Computed properties of FeRhAg (P4/nmm)

FeRhAg was built from FeRhPd (P4/nmm) by replacing Pd by Ag.

Method
VASP relaxed the cell in PBEsol, with PBE PAW potentials (Fe, Rh_pv, Ag), a 500 eV cutoff, Gaussian smearing of 0.1 eV. That geometry also served for SCAN+rVV10 (VASP). A copy was also relaxed with the machine-learned potential MACE-MPA-0.

Computing times, on virtual CPUs of a shared AMD EPYC server
Method | k-points | One run
PBEsol (VASP) | 14×14×3 | not given
SCAN+rVV10 (VASP) | 14×14×3 | not given
r2SCAN (GPAW) | 14×14×3 | 4.1 min on 8 CPUs
MACE-MPA-0 | n/a | under 1 s on 1 CPU
PBEsol+DMFT (w2dynamics) | 18×18×4 | not given
One run is the wall time to compute the 6-atom cell from scratch, at fixed geometry with those k-points, plus any analysis of its bands, orbitals and charges, which differs between methods. DMFT's k-points and times are for primitive cells, which can have fewer atoms, and one run covers its bands and all the iterations of its loop.

The anisotropy is the energy with the spins across an axis, as a mean over such directions, less that with them along it. Here that axis is the crystal's main axis of symmetry. It is the spin-orbit part alone, with no dipolar or shape energy, for a perfectly ordered crystal at 0 K, from the magnetic force theorem on a finer k-mesh than the one listed (in the first method, 24×24×6). In tests on 17 metals, PBEsol gave the measured sign for 16, but came within a factor of two for only 10. SCAN+rVV10 is the meta-GGA SCAN with nonlocal correlation for dispersion forces. Bulk FeRhAg was computed with parallel spins. At its relaxed geometry under PBEsol, one antiparallel start ends about 25 meV per magnetic atom lower, so the moment, gap and stability given are not the ground state's.

Structure
The crystal is tetragonal, P4/nmm (No. 129, origin choice 1), with a = 2.702 Å, c = 11.433 Å. Its sites are Fe 2c (1/2, 0, 0.2316); Rh 2c (0, 1/2, 0.0829); Ag 2c (0, 1/2, 0.4038).

Stability
At 0 K, MACE-MPA-0 finds no imaginary vibration in a supercell of 24 atoms. In PBEsol it is unstable against its elements.

Properties
Property | PBEsol | MACE-MPA-0 | SCAN+rVV10
Formation energy (eV/atom) | 0.155 | 0.136 | n/a
Spin moment per atom (μB) | 0.91 | n/a | 1.09
Volume per atom (Å³) | 13.91 | 14.92 | n/a
Magnetocrystalline anisotropy (positive for an easy axis), in meV/atom | 0.054 | n/a | n/a

It has no band gap in PBEsol, and the states at the Fermi level are mainly Fe d and Rh d. Dynamical mean-field theory (PBEsol+DMFT in w2dynamics; U = 6.6 eV and J = 0.82 eV on Fe d; U = 4.5 eV and J = 0.67 eV on Rh d) describes the paramagnet at 600 K. Such results depend on U and J. The paramagnet is a bad metal, in which d electrons of Fe scatter too strongly to form quasiparticles, so it has no mass enhancement. It has unscreened d moments of up to 2.4 μB.